Relaxed structures: ZrTiWSi6

One point defect at a time was put into ZrTiWSi6: Si vacancy (next to 9 Si, 1 Ti, 1 W and 3 Zr); Zr vacancy. The perfect cell has 36 atoms. Its lattice was held, and the atoms relaxed.

ZrTiWSi6 (P2), relaxed in PBEsol (VASP):
{"group": "P2", "cell": {"a": 4.752, "b": 6.576, "c": 4.757, "beta": 119.47}, "sites": [["Si", "2e", 0.1544, 0.6733, 0.3139], ["Si", "2e", 0.1605, 0.3328, 0.8437], ["Si", "2e", 0.3297, 0.994, 0.1592], ["Ti", "1c", 0.5, 0.6662, 0], ["W", "1b", 0, 0.0005, 0.5], ["Zr", "1d", 0.5, 0.3331, 0.5]]}

A neutral Si vacancy (next to 9 Si, 1 Ti, 1 W and 3 Zr) in ZrTiWSi6 (P2), 36-atom cell, relaxed in r2SCAN (VASP):
35
Lattice="-2.413 -6.5857 -4.1769 2.413 -6.5857 4.1769 -7.1444 0 4.1224" pbc="T T T"
Si -2.43 -6.545 -2.82
Zr -1.22 -8.785 -2.077
Si -4.778 -6.566 -1.418
Si -3.692 -8.774 -0.678
Si -1.104 -11.034 -0.629
Si -1.129 -4.439 -0.618
W -7.18 -6.63 -0.044
W -2.409 -6.596 -0.008
Si -3.636 -11.012 0.642
Si -5.888 -8.783 0.615
Si -3.69 -4.424 0.566
Si -1.126 -2.184 0.641
Si -1.111 -8.763 0.675
Si -4.792 -6.565 1.325
Si -0.029 -6.549 1.371
Zr -3.664 -2.19 2.018
Ti -1.18 -10.98 2.069
Ti -5.964 -10.944 2.062
Ti -5.939 -4.444 2.087
Ti -1.189 -4.384 2.096
Zr -3.589 -8.785 2.167
Si -7.139 -6.553 2.755
Si -2.349 -6.565 2.826
Si -1.144 -8.766 3.419
Si -3.522 -11.098 3.523
Si -6.011 -8.729 3.481
Si -3.476 -4.404 3.528
Si -6.027 -2.216 3.469
W -4.78 -6.49 4.104
W 0.03 -6.587 4.16
Si -5.962 -11.033 4.756
Si -6.016 -4.432 4.782
Si -2.436 -6.489 5.49
Zr -5.854 -8.78 6.159
Si -4.681 -6.548 6.897

A neutral Si vacancy (next to 9 Si, 1 Ti, 1 W and 3 Zr) in ZrTiWSi6 (P2), 36-atom cell, relaxed in PBEsol (VASP):
35
Lattice="-2.3991 -6.5761 -4.1495 2.3991 -6.5761 4.1495 -7.1153 0 4.1023" pbc="T T T"
Si -2.419 -6.538 -2.792
Zr -1.215 -8.77 -2.062
Si -4.763 -6.557 -1.411
Si -3.669 -8.766 -0.674
Si -1.115 -11.01 -0.637
Si -1.129 -4.427 -0.628
W -7.146 -6.616 -0.036
W -2.396 -6.588 -0.006
Si -5.873 -8.773 0.624
Si -3.652 -4.422 0.583
Si -1.133 -2.187 0.644
Si -3.612 -10.992 0.652
Si -1.116 -8.759 0.678
Si -4.771 -6.557 1.329
Si -0.024 -6.542 1.365
Zr -3.657 -2.187 2.003
Ti -1.178 -10.966 2.059
Ti -5.938 -10.929 2.053
Ti -5.914 -4.43 2.074
Ti -1.182 -4.377 2.081
Zr -3.573 -8.77 2.164
Si -7.108 -6.542 2.735
Si -2.34 -6.55 2.794
Si -1.134 -8.76 3.397
Si -3.513 -11.065 3.506
Si -5.981 -8.724 3.454
Si -3.475 -4.393 3.495
Si -5.992 -2.211 3.453
W 0.026 -6.578 4.133
W -4.759 -6.489 4.084
Si -5.942 -11.017 4.741
Si -5.979 -4.421 4.766
Si -2.432 -6.489 5.46
Zr -5.817 -8.767 6.118
Si -4.671 -6.535 6.86

A neutral Zr vacancy in ZrTiWSi6 (P2), 36-atom cell, relaxed in r2SCAN (VASP):
{"group": "C2", "cell": {"a": 9.648, "b": 13.171, "c": 8.248, "beta": 90.03}, "sites": [["Si", "4c", 0.0008, 0.0842, 0.3397], ["Si", "4c", 0.0013, 0.5835, 0.6591], ["Si", "4c", 0.1149, 0.2463, 0.9213], ["Si", "4c", 0.1151, 0.414, 0.419], ["Si", "4c", 0.1159, 0.9131, 0.4166], ["Si", "4c", 0.1195, 0.7517, 0.5849], ["Si", "4c", 0.1197, 0.9185, 0.0768], ["Si", "4c", 0.1208, 0.2534, 0.5874], ["Si", "4c", 0.1307, 0.7536, 0.9167], ["Si", "4c", 0.1372, 0.4132, 0.0773], ["Si", "4c", 0.2387, 0.0846, 0.1492], ["Si", "4c", 0.2415, 0.0833, 0.8493], ["Ti", "4c", 0.127, 0.9149, 0.7473], ["Ti", "4c", 0.1295, 0.4174, 0.7521], ["W", "4c", 0.1246, 0.2528, 0.25], ["W", "4c", 0.1278, 0.7487, 0.2485], ["Zr", "2a", 0, 0.5841, 0], ["Zr", "4c", 0.2489, 0.0832, 0.5021]]}

A neutral Zr vacancy in ZrTiWSi6 (P2), 36-atom cell, relaxed in PBEsol (VASP):
{"group": "C2", "cell": {"a": 9.586, "b": 13.152, "c": 8.213, "beta": 90.07}, "sites": [["Si", "4c", 0.0006, 0.0837, 0.3367], ["Si", "4c", 0.0015, 0.5832, 0.6605], ["Si", "4c", 0.1156, 0.246, 0.9204], ["Si", "4c", 0.1165, 0.4143, 0.4185], ["Si", "4c", 0.1174, 0.9133, 0.4166], ["Si", "4c", 0.119, 0.9197, 0.0777], ["Si", "4c", 0.1204, 0.7517, 0.5853], ["Si", "4c", 0.1214, 0.2532, 0.5874], ["Si", "4c", 0.1299, 0.7539, 0.9169], ["Si", "4c", 0.1353, 0.4133, 0.0778], ["Si", "4c", 0.241, 0.0846, 0.1524], ["Si", "4c", 0.2421, 0.0825, 0.8475], ["Ti", "4c", 0.1269, 0.9149, 0.7475], ["Ti", "4c", 0.1295, 0.4174, 0.752], ["W", "4c", 0.1251, 0.2525, 0.2503], ["W", "4c", 0.1282, 0.7487, 0.2483], ["Zr", "2a", 0, 0.5841, 0], ["Zr", "4c", 0.2487, 0.0833, 0.5022]]}
